Relaxed structures: InAl2N3

In InAl2N3, every In atom was replaced by Sc or Ga. Each began in the structure of InAl2N3, and the atoms and the lattice relaxed within its symmetry.

InAl2N3 (Cm), relaxed in PBEsol (VASP):
{"group": "Cm", "cell": {"a": 11.847, "b": 3.237, "c": 7.768, "beta": 104.79}, "sites": [["Al", "2a", 0.056, 0.5, 0.0957], ["Al", "2a", 0.1109, 0.5, 0.7371], ["Al", "2a", 0.2754, 0, 0.0451], ["Al", "2a", 0.3892, 0.5, 0.7904], ["In", "2a", 0.2214, 0, 0.4475], ["In", "2a", 0.45, 0.5, 0.3885], ["N", "2a", 0.0187, 0, 0.6766], ["N", "2a", 0.0708, 0, 0.2273], ["N", "2a", 0.1837, 0.5, 0.9832], ["N", "2a", 0.2382, 0.5, 0.6287], ["N", "2a", 0.3416, 0, 0.291], ["N", "2a", 0.4041, 0, 0.9289]]}

ScAl2N3 (Cm), relaxed in PBEsol (VASP):
{"group": "Cm", "cell": {"a": 11.259, "b": 3.253, "c": 7.534, "beta": 98.0}, "sites": [["Al", "2a", 0.0474, 0.5, 0.1055], ["Al", "2a", 0.1249, 0.5, 0.7397], ["Al", "2a", 0.2724, 0, 0.05], ["Al", "2a", 0.4011, 0.5, 0.7881], ["N", "2a", 0.0415, 0, 0.6583], ["N", "2a", 0.0584, 0, 0.2376], ["N", "2a", 0.1865, 0.5, 0.9821], ["N", "2a", 0.2635, 0.5, 0.6095], ["N", "2a", 0.3319, 0, 0.2939], ["N", "2a", 0.4108, 0, 0.9226], ["Sc", "2a", 0.1987, 0, 0.4544], ["Sc", "2a", 0.4229, 0.5, 0.3982]]}

GaAl2N3 (Cm), relaxed in PBEsol (VASP):
{"group": "Cm", "cell": {"a": 11.481, "b": 3.136, "c": 7.419, "beta": 104.79}, "sites": [["Al", "2a", 0.0559, 0.5, 0.1081], ["Al", "2a", 0.1101, 0.5, 0.7247], ["Al", "2a", 0.2772, 0, 0.0529], ["Al", "2a", 0.3886, 0.5, 0.7802], ["Ga", "2a", 0.2227, 0, 0.4452], ["Ga", "2a", 0.4461, 0.5, 0.3884], ["N", "2a", 0.0159, 0, 0.6572], ["N", "2a", 0.0715, 0, 0.2545], ["N", "2a", 0.1827, 0.5, 0.9845], ["N", "2a", 0.2372, 0.5, 0.6032], ["N", "2a", 0.3478, 0, 0.3121], ["N", "2a", 0.4044, 0, 0.9291]]}

GaAl2N3 (Cm), held on the lattice of InAl2N3, relaxed in PBEsol (VASP):
{"group": "Cm", "cell": {"a": 11.847, "b": 3.237, "c": 7.768, "beta": 104.79}, "sites": [["Al", "2a", 0.0559, 0.5, 0.1083], ["Al", "2a", 0.1107, 0.5, 0.7249], ["Al", "2a", 0.2774, 0, 0.0533], ["Al", "2a", 0.3889, 0.5, 0.7801], ["Ga", "2a", 0.2226, 0, 0.4453], ["Ga", "2a", 0.4458, 0.5, 0.3884], ["N", "2a", 0.0159, 0, 0.6569], ["N", "2a", 0.0713, 0, 0.2549], ["N", "2a", 0.1821, 0.5, 0.9837], ["N", "2a", 0.2376, 0.5, 0.6034], ["N", "2a", 0.3473, 0, 0.3115], ["N", "2a", 0.4044, 0, 0.9294]]}
